Relaxed structures: Al2B3As5

Films of Al2B3As5 with (11-20) faces were cut to different thicknesses. Each has the bulk's composition, and bare surfaces. Indices refer to the conventional cell of the ordered crystal (R3m). On the cubic axes of the simpler crystal in which B and Al aren't told apart, (11-20) is of the type {110}. The in-plane lattice was held at the bulk's, and all atoms relaxed.

The (11-20) surface of Al2B3As5 (R3m), 3.6 Å film, relaxed in PBEsol (Quantum ESPRESSO):
20
Lattice="15.3523 -0.002 0 -0.848 6.1947 0 0 0 14.8043" pbc="T T F"
As 13.223 2.693 6.039
As 6.91 3.695 6.009
As 3.699 1.074 6.643
As 9.208 6.122 6.575
As 0.245 5.032 6.66
B 8.602 4.214 7.031
B -0.43 3.163 7.065
Al 12.281 0.784 7.213
B 2.138 5.475 7.229
Al 5.971 1.827 7.267
Al 5.547 4.924 7.537
B 2.562 2.378 7.575
Al 11.857 3.881 7.591
B -0.006 0.065 7.739
B 9.026 1.117 7.773
As 0.669 1.934 8.144
As 9.632 3.025 8.229
As 3.275 4.172 8.161
As 7.334 0.598 8.795
As 12.799 5.79 8.766

The (11-20) surface of Al2B3As5 (R3m), 5.4 Å film, relaxed in PBEsol (Quantum ESPRESSO):
30
Lattice="15.3523 -0.002 0 -0.848 6.1947 0 0 0 16.6085" pbc="T T F"
As 13.175 2.892 6.005
As 6.813 4.024 6.011
As 0.242 5.045 6.476
Al 5.901 1.957 6.718
Al 12.448 0.76 6.785
As 3.568 1.127 7.016
B -0.402 3.16 6.971
As 9.249 6.123 7.023
B 8.344 4.276 7.401
B 2.004 5.414 7.397
As 7.12 0.679 8.304
B 9.07 1.151 8.304
As 0.561 1.922 8.304
B 2.554 2.361 8.304
As 9.711 3.043 8.304
Al 12.207 3.275 8.304
As 3.354 4.201 8.304
Al 5.945 4.468 8.304
As 12.837 5.621 8.304
B -0.503 5.958 8.304
B 8.344 4.276 9.207
B 2.004 5.414 9.212
As 3.568 1.127 9.593
B -0.402 3.16 9.638
As 9.249 6.123 9.585
Al 12.448 0.76 9.824
Al 5.901 1.957 9.891
As 0.242 5.045 10.133
As 13.175 2.892 10.604
As 6.813 4.024 10.598

The (11-20) surface of Al2B3As5 (R3m), 7.2 Å film, relaxed in PBEsol (Quantum ESPRESSO):
40
Lattice="15.3523 -0.002 0 -0.848 6.1947 0 0 0 18.4128" pbc="T T F"
As 13.283 2.786 5.936
As 6.797 3.949 5.906
As 9.885 0.091 6.548
As 3.443 1.26 6.599
As 0.197 5.087 6.634
Al 12.277 0.716 6.749
Al 5.845 1.876 6.791
B 8.539 4.291 6.932
B -0.344 3.111 6.998
B 2.119 5.517 7.141
Al 12.08 3.466 7.996
Al 5.686 4.626 8.024
B 9.242 1.031 8.348
As 9.591 3.152 8.282
As 3.2 4.313 8.33
As 7.192 0.703 8.366
As 0.66 1.953 8.354
B 2.74 2.239 8.352
As 12.711 5.739 8.365
B -0.6 6.058 8.37
As 13.135 2.642 10.048
B -0.176 2.961 10.042
As 6.768 3.8 10.046
As 10.015 0.054 10.131
As 3.624 1.216 10.082
B 8.818 4.128 10.065
As 0.236 5.05 10.059
B 2.316 5.336 10.061
Al 12.504 0.369 10.417
Al 6.11 1.529 10.388
B 2.543 2.42 11.272
B 0.08 0.013 11.415
B 8.963 1.194 11.481
Al 5.421 4.973 11.622
Al 11.853 3.814 11.663
As 0.621 1.99 11.779
As 3.019 4.358 11.814
As 9.461 3.188 11.865
As 7.221 0.851 12.506
As 12.859 5.883 12.477
